Relaxed structures: ScInAl2N4

Hydrostatic pressure was applied to ScInAl2N4. The atoms and the lattice relaxed at each pressure.

ScInAl2N4 (R-3m), relaxed in r2SCAN (VASP):
{"group": "R-3m", "cell": {"a": 3.057, "c": 30.072}, "sites": [["Al", "6c", 0, 0, 0.2483], ["In", "3a", 0, 0, 0], ["N", "6c", 0, 0, 0.1224], ["N", "6c", 0, 0, 0.3815], ["Sc", "3b", 0, 0, 0.5]]}

ScInAl2N4 (R-3m), relaxed in AM05 (Quantum ESPRESSO):
{"group": "R-3m", "cell": {"a": 3.054, "c": 29.96}, "sites": [["Al", "6c", 0, 0, 0.2481], ["In", "3a", 0, 0, 0], ["N", "6c", 0, 0, 0.1229], ["N", "6c", 0, 0, 0.3815], ["Sc", "3b", 0, 0, 0.5]]}

ScInAl2N4 (R-3m), relaxed in SOGGA (VASP):
{"group": "R-3m", "cell": {"a": 3.049, "c": 29.928}, "sites": [["Al", "6c", 0, 0, 0.2481], ["In", "3a", 0, 0, 0], ["N", "6c", 0, 0, 0.1228], ["N", "6c", 0, 0, 0.3817], ["Sc", "3b", 0, 0, 0.5]]}

ScInAl2N4 (R-3m), relaxed in SCAN (VASP):
{"group": "R-3m", "cell": {"a": 3.053, "c": 30.017}, "sites": [["Al", "6c", 0, 0, 0.2483], ["In", "3a", 0, 0, 0], ["N", "6c", 0, 0, 0.1224], ["N", "6c", 0, 0, 0.3816], ["Sc", "3b", 0, 0, 0.5]]}

ScInAl2N4 (R-3m), at 2.5 GPa, relaxed in r2SCAN (VASP):
{"group": "R-3m", "cell": {"a": 3.047, "c": 29.97}, "sites": [["Al", "6c", 0, 0, 0.2483], ["In", "3a", 0, 0, 0], ["N", "6c", 0, 0, 0.1224], ["N", "6c", 0, 0, 0.3816], ["Sc", "3b", 0, 0, 0.5]]}

ScInAl2N4 (R-3m), at 2.5 GPa, relaxed in PBEsol (VASP):
{"group": "R-3m", "cell": {"a": 3.042, "c": 29.882}, "sites": [["Al", "6c", 0, 0, 0.2481], ["In", "3a", 0, 0, 0], ["N", "6c", 0, 0, 0.1228], ["N", "6c", 0, 0, 0.3817], ["Sc", "3b", 0, 0, 0.5]]}

ScInAl2N4 (R-3m), at 2.5 GPa, relaxed in SOGGA (VASP):
{"group": "R-3m", "cell": {"a": 3.038, "c": 29.822}, "sites": [["Al", "6c", 0, 0, 0.2481], ["In", "3a", 0, 0, 0], ["N", "6c", 0, 0, 0.1228], ["N", "6c", 0, 0, 0.3817], ["Sc", "3b", 0, 0, 0.5]]}

ScInAl2N4 (R-3m), at 2.5 GPa, relaxed in SCAN (VASP):
{"group": "R-3m", "cell": {"a": 3.042, "c": 29.912}, "sites": [["Al", "6c", 0, 0, 0.2484], ["In", "3a", 0, 0, 0], ["N", "6c", 0, 0, 0.1224], ["N", "6c", 0, 0, 0.3816], ["Sc", "3b", 0, 0, 0.5]]}

ScInAl2N4 (R-3m), at 5 GPa, relaxed in r2SCAN (VASP):
{"group": "R-3m", "cell": {"a": 3.036, "c": 29.872}, "sites": [["Al", "6c", 0, 0, 0.2483], ["In", "3a", 0, 0, 0], ["N", "6c", 0, 0, 0.1223], ["N", "6c", 0, 0, 0.3816], ["Sc", "3b", 0, 0, 0.5]]}

ScInAl2N4 (R-3m), at 5 GPa, relaxed in PBEsol (VASP):
{"group": "R-3m", "cell": {"a": 3.032, "c": 29.78}, "sites": [["Al", "6c", 0, 0, 0.2481], ["In", "3a", 0, 0, 0], ["N", "6c", 0, 0, 0.1227], ["N", "6c", 0, 0, 0.3817], ["Sc", "3b", 0, 0, 0.5]]}

ScInAl2N4 (R-3m), at 5 GPa, relaxed in SOGGA (VASP):
{"group": "R-3m", "cell": {"a": 3.027, "c": 29.722}, "sites": [["Al", "6c", 0, 0, 0.2481], ["In", "3a", 0, 0, 0], ["N", "6c", 0, 0, 0.1227], ["N", "6c", 0, 0, 0.3817], ["Sc", "3b", 0, 0, 0.5]]}

ScInAl2N4 (R-3m), at 5 GPa, relaxed in SCAN (VASP):
{"group": "R-3m", "cell": {"a": 3.032, "c": 29.821}, "sites": [["Al", "6c", 0, 0, 0.2484], ["In", "3a", 0, 0, 0], ["N", "6c", 0, 0, 0.1223], ["N", "6c", 0, 0, 0.3816], ["Sc", "3b", 0, 0, 0.5]]}

ScInAl2N4 (R-3m), at 7.5 GPa, relaxed in r2SCAN (VASP):
{"group": "R-3m", "cell": {"a": 3.026, "c": 29.778}, "sites": [["Al", "6c", 0, 0, 0.2483], ["In", "3a", 0, 0, 0], ["N", "6c", 0, 0, 0.1223], ["N", "6c", 0, 0, 0.3816], ["Sc", "3b", 0, 0, 0.5]]}

ScInAl2N4 (R-3m), at 7.5 GPa, relaxed in PBEsol (VASP):
{"group": "R-3m", "cell": {"a": 3.022, "c": 29.683}, "sites": [["Al", "6c", 0, 0, 0.2481], ["In", "3a", 0, 0, 0], ["N", "6c", 0, 0, 0.1227], ["N", "6c", 0, 0, 0.3817], ["Sc", "3b", 0, 0, 0.5]]}

ScInAl2N4 (R-3m), at 7.5 GPa, relaxed in SOGGA (VASP):
{"group": "R-3m", "cell": {"a": 3.017, "c": 29.627}, "sites": [["Al", "6c", 0, 0, 0.2481], ["In", "3a", 0, 0, 0], ["N", "6c", 0, 0, 0.1227], ["N", "6c", 0, 0, 0.3817], ["Sc", "3b", 0, 0, 0.5]]}

ScInAl2N4 (R-3m), at 7.5 GPa, relaxed in SCAN (VASP):
{"group": "R-3m", "cell": {"a": 3.022, "c": 29.731}, "sites": [["Al", "6c", 0, 0, 0.2484], ["In", "3a", 0, 0, 0], ["N", "6c", 0, 0, 0.1223], ["N", "6c", 0, 0, 0.3816], ["Sc", "3b", 0, 0, 0.5]]}

ScInAl2N4 (R-3m), at 10 GPa, relaxed in r2SCAN (VASP):
{"group": "R-3m", "cell": {"a": 3.017, "c": 29.688}, "sites": [["Al", "6c", 0, 0, 0.2483], ["In", "3a", 0, 0, 0], ["N", "6c", 0, 0, 0.1223], ["N", "6c", 0, 0, 0.3816], ["Sc", "3b", 0, 0, 0.5]]}

ScInAl2N4 (R-3m), at 10 GPa, relaxed in PBEsol (VASP):
{"group": "R-3m", "cell": {"a": 3.012, "c": 29.591}, "sites": [["Al", "6c", 0, 0, 0.2481], ["In", "3a", 0, 0, 0], ["N", "6c", 0, 0, 0.1227], ["N", "6c", 0, 0, 0.3818], ["Sc", "3b", 0, 0, 0.5]]}

ScInAl2N4 (R-3m), at 10 GPa, relaxed in AM05 (Quantum ESPRESSO):
{"group": "R-3m", "cell": {"a": 3.011, "c": 29.558}, "sites": [["Al", "6c", 0, 0, 0.2481], ["In", "3a", 0, 0, 0], ["N", "6c", 0, 0, 0.1228], ["N", "6c", 0, 0, 0.3816], ["Sc", "3b", 0, 0, 0.5]]}

ScInAl2N4 (R-3m), at 10 GPa, relaxed in SOGGA (VASP):
{"group": "R-3m", "cell": {"a": 3.007, "c": 29.536}, "sites": [["Al", "6c", 0, 0, 0.2481], ["In", "3a", 0, 0, 0], ["N", "6c", 0, 0, 0.1227], ["N", "6c", 0, 0, 0.3817], ["Sc", "3b", 0, 0, 0.5]]}

ScInAl2N4 (R-3m), at 10 GPa, relaxed in SCAN (VASP):
{"group": "R-3m", "cell": {"a": 3.013, "c": 29.645}, "sites": [["Al", "6c", 0, 0, 0.2484], ["In", "3a", 0, 0, 0], ["N", "6c", 0, 0, 0.1223], ["N", "6c", 0, 0, 0.3816], ["Sc", "3b", 0, 0, 0.5]]}
